Relaxed structures: SrCuMnGe2

A uniaxial stress strained SrCuMnGe2 along [001]. Positive strain is tensile. The atoms and the rest of the lattice relaxed, so that the only stress is the imposed one.

SrCuMnGe2 (I-4m2), spin-polarized, relaxed in LDA (our DFT code):
{"group": "I-4m2", "cell": {"a": 4.129, "c": 10.35}, "sites": [["Cu", "2d", 0, 0.5, 0.75], ["Ge", "4e", 0, 0, 0.37], ["Mn", "2c", 0, 0.5, 0.25], ["Sr", "2a", 0, 0, 0]]}

SrCuMnGe2 (I-4m2), spin-polarized, relaxed in r2SCAN (our DFT code):
{"group": "I-4m2", "cell": {"a": 4.287, "c": 10.566}, "sites": [["Cu", "2d", 0, 0.5, 0.75], ["Ge", "4e", 0, 0, 0.3764], ["Mn", "2c", 0, 0.5, 0.25], ["Sr", "2a", 0, 0, 0]]}

SrCuMnGe2 (I-4m2), spin-polarized, relaxed in TM (VASP):
{"group": "I-4m2", "cell": {"a": 4.237, "c": 10.389}, "sites": [["Cu", "2d", 0, 0.5, 0.75], ["Ge", "4e", 0, 0, 0.3726], ["Mn", "2c", 0, 0.5, 0.25], ["Sr", "2a", 0, 0, 0]]}

SrCuMnGe2 (I-4m2), spin-polarized, relaxed in HSE06 (our DFT code):
{"group": "I-4m2", "cell": {"a": 4.327, "c": 10.695}, "sites": [["Cu", "2d", 0, 0.5, 0.75], ["Ge", "4e", 0, 0, 0.3807], ["Mn", "2c", 0, 0.5, 0.25], ["Sr", "2a", 0, 0, 0]]}

SrCuMnGe2 (I-4m2), spin-polarized, relaxed in HSEsol (our DFT code):
{"group": "I-4m2", "cell": {"a": 4.273, "c": 10.547}, "sites": [["Cu", "2d", 0, 0.5, 0.75], ["Ge", "4e", 0, 0, 0.3802], ["Mn", "2c", 0, 0.5, 0.25], ["Sr", "2a", 0, 0, 0]]}

SrCuMnGe2 (I-4m2), +1% uniaxial strain along [001], spin-polarized, relaxed in PBEsol (VASP):
{"group": "I-4m2", "cell": {"a": 4.196, "c": 10.543}, "sites": [["Cu", "2d", 0, 0.5, 0.75], ["Ge", "4e", 0, 0, 0.3725], ["Mn", "2c", 0, 0.5, 0.25], ["Sr", "2a", 0, 0, 0]]}

SrCuMnGe2 (I-4m2), +1% uniaxial strain along [001], spin-polarized, relaxed in LDA (our DFT code):
{"group": "I-4m2", "cell": {"a": 4.115, "c": 10.453}, "sites": [["Cu", "2d", 0, 0.5, 0.75], ["Ge", "4e", 0, 0, 0.3699], ["Mn", "2c", 0, 0.5, 0.25], ["Sr", "2a", 0, 0, 0]]}

SrCuMnGe2 (I-4m2), +1% uniaxial strain along [001], spin-polarized, relaxed in r2SCAN (our DFT code):
{"group": "I-4m2", "cell": {"a": 4.276, "c": 10.671}, "sites": [["Cu", "2d", 0, 0.5, 0.75], ["Ge", "4e", 0, 0, 0.3767], ["Mn", "2c", 0, 0.5, 0.25], ["Sr", "2a", 0, 0, 0]]}

SrCuMnGe2 (I-4m2), +1% uniaxial strain along [001], spin-polarized, relaxed in HSE06 (our DFT code) (doubtful):
{"group": "I-4m2", "cell": {"a": 4.315, "c": 10.802}, "sites": [["Cu", "2d", 0, 0.5, 0.75], ["Ge", "4e", 0, 0, 0.3813], ["Mn", "2c", 0, 0.5, 0.25], ["Sr", "2a", 0, 0, 0]]}

SrCuMnGe2 (I-4m2), +1% uniaxial strain along [001], spin-polarized, relaxed in HSEsol (our DFT code) (doubtful):
{"group": "I-4m2", "cell": {"a": 4.262, "c": 10.649}, "sites": [["Cu", "2d", 0, 0.5, 0.75], ["Ge", "4e", 0, 0, 0.3807], ["Mn", "2c", 0, 0.5, 0.25], ["Sr", "2a", 0, 0, 0]]}

SrCuMnGe2 (I-4m2), +2% uniaxial strain along [001], spin-polarized, relaxed in PBEsol (VASP):
{"group": "I-4m2", "cell": {"a": 4.183, "c": 10.647}, "sites": [["Cu", "2d", 0, 0.5, 0.75], ["Ge", "4e", 0, 0, 0.3723], ["Mn", "2c", 0, 0.5, 0.25], ["Sr", "2a", 0, 0, 0]]}

SrCuMnGe2 (I-4m2), +2% uniaxial strain along [001], spin-polarized, relaxed in LDA (our DFT code):
{"group": "I-4m2", "cell": {"a": 4.101, "c": 10.556}, "sites": [["Cu", "2d", 0, 0.5, 0.75], ["Ge", "4e", 0, 0, 0.3697], ["Mn", "2c", 0, 0.5, 0.25], ["Sr", "2a", 0, 0, 0]]}

SrCuMnGe2 (I-4m2), +2% uniaxial strain along [001], spin-polarized, relaxed in r2SCAN (our DFT code):
{"group": "I-4m2", "cell": {"a": 4.266, "c": 10.777}, "sites": [["Cu", "2d", 0, 0.5, 0.75], ["Ge", "4e", 0, 0, 0.3769], ["Mn", "2c", 0, 0.5, 0.25], ["Sr", "2a", 0, 0, 0]]}

SrCuMnGe2 (I-4m2), +2% uniaxial strain along [001], spin-polarized, relaxed in HSE06 (our DFT code) (doubtful):
{"group": "I-4m2", "cell": {"a": 4.303, "c": 10.909}, "sites": [["Cu", "2d", 0, 0.5, 0.75], ["Ge", "4e", 0, 0, 0.382], ["Mn", "2c", 0, 0.5, 0.25], ["Sr", "2a", 0, 0, 0]]}

SrCuMnGe2 (I-4m2), +2% uniaxial strain along [001], spin-polarized, relaxed in HSEsol (our DFT code) (doubtful):
{"group": "I-4m2", "cell": {"a": 4.251, "c": 10.755}, "sites": [["Cu", "2d", 0, 0.5, 0.75], ["Ge", "4e", 0, 0, 0.3813], ["Mn", "2c", 0, 0.5, 0.25], ["Sr", "2a", 0, 0, 0]]}

SrCuMnGe2 (I-4m2), +3% uniaxial strain along [001], spin-polarized, relaxed in PBEsol (VASP):
{"group": "I-4m2", "cell": {"a": 4.17, "c": 10.752}, "sites": [["Cu", "2d", 0, 0.5, 0.75], ["Ge", "4e", 0, 0, 0.372], ["Mn", "2c", 0, 0.5, 0.25], ["Sr", "2a", 0, 0, 0]]}

SrCuMnGe2 (I-4m2), +3% uniaxial strain along [001], spin-polarized, relaxed in LDA (our DFT code):
{"group": "I-4m2", "cell": {"a": 4.088, "c": 10.66}, "sites": [["Cu", "2d", 0, 0.5, 0.75], ["Ge", "4e", 0, 0, 0.3693], ["Mn", "2c", 0, 0.5, 0.25], ["Sr", "2a", 0, 0, 0]]}

SrCuMnGe2 (I-4m2), +3% uniaxial strain along [001], spin-polarized, relaxed in r2SCAN (our DFT code):
{"group": "I-4m2", "cell": {"a": 4.256, "c": 10.883}, "sites": [["Cu", "2d", 0, 0.5, 0.75], ["Ge", "4e", 0, 0, 0.377], ["Mn", "2c", 0, 0.5, 0.25], ["Sr", "2a", 0, 0, 0]]}

SrCuMnGe2 (I-4m2), +3% uniaxial strain along [001], spin-polarized, relaxed in HSE06 (our DFT code) (doubtful):
{"group": "I-4m2", "cell": {"a": 4.293, "c": 11.016}, "sites": [["Cu", "2d", 0, 0.5, 0.75], ["Ge", "4e", 0, 0, 0.3825], ["Mn", "2c", 0, 0.5, 0.25], ["Sr", "2a", 0, 0, 0]]}

SrCuMnGe2 (I-4m2), +3% uniaxial strain along [001], spin-polarized, relaxed in HSEsol (our DFT code) (doubtful):
{"group": "I-4m2", "cell": {"a": 4.24, "c": 10.86}, "sites": [["Cu", "2d", 0, 0.5, 0.75], ["Ge", "4e", 0, 0, 0.3818], ["Mn", "2c", 0, 0.5, 0.25], ["Sr", "2a", 0, 0, 0]]}

SrCuMnGe2 (I-4m2), +3% uniaxial strain along [001], other dimensions held, spin-polarized, relaxed in PBEsol (VASP):
{"group": "I-4m2", "cell": {"a": 4.209, "c": 10.752}, "sites": [["Cu", "2d", 0, 0.5, 0.75], ["Ge", "4e", 0, 0, 0.3713], ["Mn", "2c", 0, 0.5, 0.25], ["Sr", "2a", 0, 0, 0]]}

SrCuMnGe2 (I-4m2), +3% uniaxial strain along [001], other dimensions held, spin-polarized, relaxed in LDA (our DFT code):
{"group": "I-4m2", "cell": {"a": 4.129, "c": 10.66}, "sites": [["Cu", "2d", 0, 0.5, 0.75], ["Ge", "4e", 0, 0, 0.3683], ["Mn", "2c", 0, 0.5, 0.25], ["Sr", "2a", 0, 0, 0]]}

SrCuMnGe2 (I-4m2), +3% uniaxial strain along [001], other dimensions held, spin-polarized, relaxed in r2SCAN (our DFT code):
{"group": "I-4m2", "cell": {"a": 4.287, "c": 10.883}, "sites": [["Cu", "2d", 0, 0.5, 0.75], ["Ge", "4e", 0, 0, 0.3765], ["Mn", "2c", 0, 0.5, 0.25], ["Sr", "2a", 0, 0, 0]]}

SrCuMnGe2 (I-4m2), +3% uniaxial strain along [001], other dimensions held, spin-polarized, relaxed in HSE06 (our DFT code) (doubtful):
{"group": "I-4m2", "cell": {"a": 4.327, "c": 11.016}, "sites": [["Cu", "2d", 0, 0.5, 0.75], ["Ge", "4e", 0, 0, 0.3822], ["Mn", "2c", 0, 0.5, 0.25], ["Sr", "2a", 0, 0, 0]]}

SrCuMnGe2 (I-4m2), +3% uniaxial strain along [001], other dimensions held, spin-polarized, relaxed in HSEsol (our DFT code) (doubtful):
{"group": "I-4m2", "cell": {"a": 4.273, "c": 10.86}, "sites": [["Cu", "2d", 0, 0.5, 0.75], ["Ge", "4e", 0, 0, 0.3814], ["Mn", "2c", 0, 0.5, 0.25], ["Sr", "2a", 0, 0, 0]]}
